Relaxed structures: CoSi

The crystal structure of CoSi was changed from Pmmn to Pnma, wurtzite or rocksalt. The composition was held, and the atoms and the lattice relaxed within each structure's symmetry.

CoSi (Pnma), relaxed in PBEsol (VASP):
{"group": "Pnma", "cell": {"a": 5.281, "b": 2.871, "c": 5.95}, "sites": [["Co", "4c", 0.0042, 0.25, 0.802], ["Si", "4c", 0.1892, 0.25, 0.4415]]}
